Relaxed structures: In4GeSb2Se

In In4GeSb2Se, a fraction x of the Se atoms was replaced by S. Every composition used one cell of 16 atoms with 2 of these sites, and the atoms and the lattice relaxed.

In4GeSb2Se (Fmm2), relaxed in r2SCAN:
{"group": "Fmm2", "cell": {"a": 9.01, "b": 9.02, "c": 12.788}, "sites": [["Ge", "4a", 0, 0, 0], ["In", "8c", 0, 0.2389, 0.8816], ["In", "8d", 0.2392, 0, 0.1185], ["Sb", "8b", 0.25, 0.25, 0.2499], ["Se", "4a", 0, 0, 0.5]]}

In4GeSb2Se (Fmm2), relaxed in PBEsol:
{"group": "Fmm2", "cell": {"a": 8.968, "b": 8.978, "c": 12.709}, "sites": [["Ge", "4a", 0, 0, 0.0001], ["In", "8c", 0, 0.2399, 0.8817], ["In", "8d", 0.2402, 0, 0.1183], ["Sb", "8b", 0.25, 0.25, 0.2499], ["Se", "4a", 0, 0, 0.5]]}

In4GeSb2Se (Fmm2), relaxed in r2SCAN+D3(BJ)-ATM:
{"group": "Fmm2", "cell": {"a": 8.972, "b": 8.981, "c": 12.73}, "sites": [["Ge", "4a", 0, 0, 0], ["In", "8c", 0, 0.239, 0.8817], ["In", "8d", 0.2393, 0, 0.1184], ["Sb", "8b", 0.25, 0.25, 0.25], ["Se", "4a", 0, 0, 0.5]]}

In8Ge2Sb4SeS (Amm2), relaxed in PBEsol:
{"group": "Amm2", "cell": {"a": 8.935, "b": 8.926, "c": 12.636}, "sites": [["Ge", "2a", 0, 0, 0.0001], ["Ge", "2b", 0.5, 0, 0.5001], ["In", "4c", 0.24, 0, 0.8813], ["In", "4c", 0.2526, 0, 0.385], ["In", "4d", 0, 0.2469, 0.1143], ["In", "4e", 0.5, 0.2412, 0.6195], ["S", "2a", 0, 0, 0.5001], ["Sb", "8f", 0.2478, 0.2492, 0.2499], ["Se", "2b", 0.5, 0, 0.9999]]}

In8Ge2Sb4SeS (Amm2), relaxed in r2SCAN+D3(BJ)-ATM:
{"group": "Amm2", "cell": {"a": 8.939, "b": 8.929, "c": 12.664}, "sites": [["Ge", "2a", 0, 0, 0.9999], ["Ge", "2b", 0.5, 0, 0.5001], ["In", "4c", 0.2391, 0, 0.8812], ["In", "4c", 0.2537, 0, 0.3849], ["In", "4d", 0, 0.2456, 0.1145], ["In", "4e", 0.5, 0.2402, 0.6195], ["S", "2a", 0, 0, 0.5002], ["Sb", "8f", 0.2479, 0.2492, 0.2499], ["Se", "2b", 0.5, 0, 0.9998]]}

In4GeSb2S (Fmm2), relaxed in r2SCAN:
{"group": "Fmm2", "cell": {"a": 8.926, "b": 8.932, "c": 12.649}, "sites": [["Ge", "4a", 0, 0, 0], ["In", "8c", 0, 0.2463, 0.8843], ["In", "8d", 0.2465, 0, 0.1157], ["S", "4a", 0, 0, 0.5], ["Sb", "8b", 0.25, 0.25, 0.25]]}

In4GeSb2S (Fmm2), relaxed in PBEsol:
{"group": "Fmm2", "cell": {"a": 8.884, "b": 8.892, "c": 12.563}, "sites": [["Ge", "4a", 0, 0, 0.0001], ["In", "8c", 0, 0.2476, 0.8846], ["In", "8d", 0.2478, 0, 0.1154], ["S", "4a", 0, 0, 0.5], ["Sb", "8b", 0.25, 0.25, 0.25]]}

In4GeSb2S (Fmm2), relaxed in r2SCAN+D3(BJ)-ATM:
{"group": "Fmm2", "cell": {"a": 8.884, "b": 8.889, "c": 12.599}, "sites": [["Ge", "4a", 0, 0, 0], ["In", "8c", 0, 0.2464, 0.8844], ["In", "8d", 0.2466, 0, 0.1156], ["S", "4a", 0, 0, 0.5], ["Sb", "8b", 0.25, 0.25, 0.25]]}
